Relaxed structures: FePtPd2Ni4

In FePtPd2Ni4, every Fe atom was replaced by Mn or Co. Each began in the structure of FePtPd2Ni4, and the atoms and the lattice relaxed within its symmetry.

MnPtPd2Ni4 (P4mm), spin-polarized, relaxed in PBEsol (VASP):
{"group": "P4mm", "cell": {"a": 3.694, "c": 7.243}, "sites": [["Mn", "1a", 0, 0, 0.4831], ["Ni", "1b", 0.5, 0.5, 0.0177], ["Ni", "1b", 0.5, 0.5, 0.4838], ["Ni", "2c", 0, 0.5, 0.2573], ["Pd", "2c", 0, 0.5, 0.7411], ["Pt", "1a", 0, 0, 0.0185]]}

CoPtPd2Ni4 (P4mm), spin-polarized, relaxed in PBEsol (VASP):
{"group": "P4mm", "cell": {"a": 3.68, "c": 7.175}, "sites": [["Co", "1a", 0, 0, 0.4804], ["Ni", "1b", 0.5, 0.5, 0.018], ["Ni", "1b", 0.5, 0.5, 0.4825], ["Ni", "2c", 0, 0.5, 0.2624], ["Pd", "2c", 0, 0.5, 0.7378], ["Pt", "1a", 0, 0, 0.0186]]}
